Relaxed structures: MnFeNi6

A uniaxial stress strained MnFeNi6 along [001]. Positive strain is tensile. The atoms and the rest of the lattice relaxed, so that the only stress is the imposed one.

MnFeNi6 (P4/mmm), -0.8% uniaxial strain along [001], spin-polarized, relaxed in PBE (VASP):
{"group": "P4/mmm", "cell": {"a": 3.569, "c": 7.059}, "sites": [["Fe", "1b", 0, 0, 0.5], ["Mn", "1a", 0, 0, 0], ["Ni", "1c", 0.5, 0.5, 0], ["Ni", "1d", 0.5, 0.5, 0.5], ["Ni", "4i", 0, 0.5, 0.2543]]}

MnFeNi6 (P4/mmm), +0.8% uniaxial strain along [001], spin-polarized, relaxed in PBE (VASP):
{"group": "P4/mmm", "cell": {"a": 3.549, "c": 7.172}, "sites": [["Fe", "1b", 0, 0, 0.5], ["Mn", "1a", 0, 0, 0], ["Ni", "1c", 0.5, 0.5, 0], ["Ni", "1d", 0.5, 0.5, 0.5], ["Ni", "4i", 0, 0.5, 0.2543]]}

MnFeNi6 (P4/mmm), +1.6% uniaxial strain along [001], spin-polarized, relaxed in PBE (VASP):
{"group": "P4/mmm", "cell": {"a": 3.539, "c": 7.229}, "sites": [["Fe", "1b", 0, 0, 0.5], ["Mn", "1a", 0, 0, 0], ["Ni", "1c", 0.5, 0.5, 0], ["Ni", "1d", 0.5, 0.5, 0.5], ["Ni", "4i", 0, 0.5, 0.2543]]}

MnFeNi6 (P4/mmm), +1.6% uniaxial strain along [001], other dimensions held, spin-polarized, relaxed in PBE (VASP):
{"group": "P4/mmm", "cell": {"a": 3.559, "c": 7.229}, "sites": [["Fe", "1b", 0, 0, 0.5], ["Mn", "1a", 0, 0, 0], ["Ni", "1c", 0.5, 0.5, 0], ["Ni", "1d", 0.5, 0.5, 0.5], ["Ni", "4i", 0, 0.5, 0.2545]]}
